Relaxed structures: Hf2S2SeTe

Shear strain was applied to Hf2S2SeTe between [010] and [100]. The strain is the decrease of the right angle between them, in hundredths of a radian. Indices refer to the conventional cell of the ordered crystal (Cm). Only the atoms relaxed in the strained cells.

Hf2S2SeTe (Cm), relaxed in r2SCAN+D3(BJ) (VASP):
{"group": "Cm", "cell": {"a": 26.028, "b": 3.716, "c": 6.449, "beta": 103.23}, "sites": [["Hf", "2a", 0.0012, 0.5, 0.5094], ["Hf", "2a", 0.0021, 0, 0.0042], ["Hf", "2a", 0.2481, 0.5, 0.7408], ["Hf", "2a", 0.2487, 0, 0.2451], ["S", "2a", 0.0551, 0.5, 0.8884], ["S", "2a", 0.1939, 0, 0.8619], ["S", "2a", 0.194, 0.5, 0.3568], ["S", "2a", 0.3031, 0, 0.6281], ["Se", "2a", 0.3112, 0.5, 0.1322], ["Se", "2a", 0.4406, 0, 0.119], ["Te", "2a", 0.075, 0, 0.409], ["Te", "2a", 0.427, 0.5, 0.605]]}

Hf2S2SeTe (Cm), relaxed in rev-vdW-DF2 (VASP):
{"group": "Cm", "cell": {"a": 25.916, "b": 3.691, "c": 6.418, "beta": 103.44}, "sites": [["Hf", "2a", 0.2515, 0.5, 0.7561], ["Hf", "2a", 0.2519, 0, 0.26], ["Hf", "2a", 0.4977, 0.5, 0.9947], ["Hf", "2a", 0.4987, 0, 0.4895], ["S", "2a", 0.1955, 0.5, 0.3711], ["S", "2a", 0.3075, 0, 0.646], ["S", "2a", 0.3075, 0.5, 0.1414], ["S", "2a", 0.4433, 0, 0.1083], ["Se", "2a", 0.0612, 0.5, 0.8825], ["Se", "2a", 0.1872, 0, 0.8663], ["Te", "2a", 0.0746, 0, 0.3963], ["Te", "2a", 0.4234, 0.5, 0.5877]]}

Hf2S2SeTe (Cm), relaxed in LDA (SIESTA):
{"group": "Cm", "cell": {"a": 25.208, "b": 3.622, "c": 6.309, "beta": 103.75}, "sites": [["Hf", "2a", 0.2514, 0, 0.2611], ["Hf", "2a", 0.2515, 0.5, 0.7566], ["Hf", "2a", 0.4979, 0.5, 0.9942], ["Hf", "2a", 0.499, 0, 0.4883], ["S", "2a", 0.1936, 0.5, 0.3706], ["S", "2a", 0.3085, 0.5, 0.1446], ["S", "2a", 0.3089, 0, 0.6481], ["S", "2a", 0.442, 0, 0.1054], ["Se", "2a", 0.0632, 0.5, 0.8841], ["Se", "2a", 0.1854, 0, 0.8646], ["Te", "2a", 0.0766, 0, 0.398], ["Te", "2a", 0.422, 0.5, 0.5844]]}

Hf2S2SeTe (Cm), +0.75% shear strain between [010] and [100], relaxed in rev-vdW-DF2 (VASP):
12
Lattice="-3.6908 -0.0138 0 -0.0056 -1.4928 -6.2422 1.7968 -12.951 0.0015" pbc="T T T"
S -0.061 -12.819 -5.565
S -1.867 -9.259 -5.359
Hf -0.026 -7.632 -4.618
S -1.876 -6.012 -3.925
Te 0.002 -2.835 -3.768
Hf -0.054 -13.686 -3.185
Te -1.903 -11.595 -2.572
S -0.02 -8.497 -2.209
Hf -1.871 -6.889 -1.522
Se -0.029 -5.051 -0.834
Se -1.842 -1.768 -0.733
Hf -1.895 -12.914 -0.032

Hf2S2SeTe (Cm), +1.5% shear strain between [010] and [100], relaxed in r2SCAN+D3(BJ) (VASP) (doubtful: the cells may differ in a second way, such as a distortion that only some of them made, so their differences needn't come from the stated change):
12
Lattice="-3.7154 -0.0278 0 -0.0113 -1.4899 -6.2755 1.7598 -13.0017 0.0214" pbc="T T T"
S -0.129 -12.906 -5.563
S -1.896 -9.263 -5.388
Hf -0.049 -7.659 -4.63
S -1.915 -6.074 -3.926
Te 0.02 -2.807 -3.802
Hf -0.156 -13.747 -3.185
Te -1.959 -11.688 -2.555
S -0.036 -8.492 -2.216
Hf -1.904 -6.918 -1.52
Se -0.054 -5.109 -0.814
Se -1.858 -1.739 -0.753
Hf -1.957 -12.984 -0.014

Hf2S2SeTe (Cm), +1.5% shear strain between [010] and [100], relaxed in rev-vdW-DF2 (VASP):
12
Lattice="-3.6908 -0.0277 0 -0.0112 -1.4928 -6.2422 1.7482 -12.944 0.0015" pbc="T T T"
S -0.123 -12.819 -5.565
S -1.888 -9.266 -5.359
Hf -0.052 -7.632 -4.618
S -1.907 -6.02 -3.925
Te 0.004 -2.835 -3.768
Hf -0.109 -13.686 -3.185
Te -1.962 -11.603 -2.573
S -0.04 -8.497 -2.209
Hf -1.895 -6.896 -1.522
Se -0.058 -5.051 -0.834
Se -1.839 -1.775 -0.733
Hf -1.946 -12.921 -0.032

Hf2S2SeTe (Cm), +1.5% shear strain between [010] and [100], relaxed in LDA (SIESTA):
12
Lattice="-3.6219 -0.0269 -0.0001 -0.011 -1.4746 -6.1334 1.7155 -12.5907 -0.0451" pbc="T T T"
S -0.125 -12.462 -5.523
S -1.848 -9.053 -5.279
Hf -0.046 -7.427 -4.559
S -1.867 -5.822 -3.882
Te 0 -2.817 -3.696
Hf -0.112 -13.334 -3.179
Te -1.928 -11.266 -2.584
S -0.035 -8.305 -2.191
Hf -1.857 -6.711 -1.519
Se -0.053 -4.873 -0.851
Se -1.81 -1.777 -0.712
Hf 1.708 -12.547 -0.076

Hf2S2SeTe (Cm), +2.25% shear strain between [010] and [100], relaxed in r2SCAN+D3(BJ) (VASP) (doubtful: the cells may differ in a second way, such as a distortion that only some of them made, so their differences needn't come from the stated change):
12
Lattice="-3.7154 -0.0417 0.0001 -0.0169 -1.4899 -6.2755 1.7109 -12.9948 0.0213" pbc="T T T"
S -0.191 -12.906 -5.563
S -1.918 -9.27 -5.388
Hf -0.074 -7.66 -4.631
S -1.945 -6.082 -3.926
Te 0.018 -2.806 -3.801
Hf -0.206 -13.748 -3.184
Te -2.019 -11.696 -2.556
S -0.055 -8.492 -2.217
Hf -1.929 -6.925 -1.52
Se -0.082 -5.109 -0.814
Se -1.857 -1.746 -0.752
Hf -2.008 -12.99 -0.013

Hf2S2SeTe (Cm), +2.25% shear strain between [010] and [100], relaxed in rev-vdW-DF2 (VASP):
12
Lattice="-3.6908 -0.0415 0 -0.0168 -1.4928 -6.2422 1.6996 -12.9371 0.0015" pbc="T T T"
S -0.185 -12.819 -5.565
S -1.909 -9.273 -5.359
Hf -0.077 -7.632 -4.619
S -1.937 -6.027 -3.925
Te 0.005 -2.835 -3.768
Hf -0.164 -13.687 -3.185
Te -2.02 -11.61 -2.573
S -0.059 -8.496 -2.209
Hf -1.92 -6.902 -1.522
Se -0.087 -5.051 -0.834
Se -1.837 -1.782 -0.733
Hf -1.997 -12.927 -0.032

Hf2S2SeTe (Cm), +2.25% shear strain between [010] and [100], relaxed in LDA (SIESTA):
12
Lattice="-3.6219 -0.0404 -0.0001 -0.0165 -1.4746 -6.1334 1.6678 -12.584 -0.0451" pbc="T T T"
S -0.187 -12.463 -5.524
S -1.866 -9.059 -5.277
Hf -0.07 -7.427 -4.558
S -1.894 -5.829 -3.88
Te -0.002 -2.817 -3.698
Hf -0.167 -13.333 -3.181
Te -1.987 -11.274 -2.584
S -0.052 -8.303 -2.189
Hf -1.879 -6.718 -1.518
Se -0.078 -4.873 -0.848
Se -1.809 -1.783 -0.714
Hf 1.656 -12.541 -0.078
